Crystal record: ZrTiSi2 (Pmc21)

The starting structure is that of TiSi (Pnma), with half of the Ti replaced by Zr in one ordered arrangement.

Method
We optimised the atoms and lattice with plane-wave PBEsol, keeping the symmetry. For comparison we relaxed it with the machine-learned potential PET-OMat-S.

Computing times, on virtual CPUs of a shared Intel Xeon (Granite Rapids) server
Method | k-points | One run
PBEsol | 9×7×5 | 64 s on 1 CPU
r2SCAN | 9×7×5 | 46 s on 1 CPU
PET-OMat-S | n/a | under 1 s on 1 CPU
One run is the wall time to compute the 8-atom cell from scratch, at fixed geometry with those k-points, plus any analysis of its bands, orbitals and charges, which differs between methods.

The density of states is a broadened average over interpolated bands, and can be 20% or more from the value at the Fermi level itself.

Properties
Property | PBEsol | PET-OMat-S
Formation energy (eV/atom) | −0.900 | −0.820
Volume per atom (Å³) | 16.00 | 16.45
Bulk modulus (GPa) | n/a | 140
Density of states at E_F (states/eV per atom) | 0.28 | n/a

It has no band gap in PBEsol, and the states at the Fermi level are mainly Ti d and Zr d. With 12×9×7 k-points in place of 9×7×5, PBEsol gives a density of states at E_F of 0.25 states/eV per atom.

Stability
At 0 K, PET-OMat-S finds no imaginary vibration in a supercell of 64 atoms.

Structure
{"space_group": "Pmc21 (No. 26)", "abc_angstrom": [3.7, 5.137, 6.736], "angles": [90, 90, 90], "sites": [["Si", "2a", 0, 0.3969, 0.0435], ["Si", "2b", 0.5, 0.115, 0.9576], ["Ti", "2b", 0.5, 0.3749, 0.3235], ["Zr", "2a", 0, 0.1215, 0.6754]]}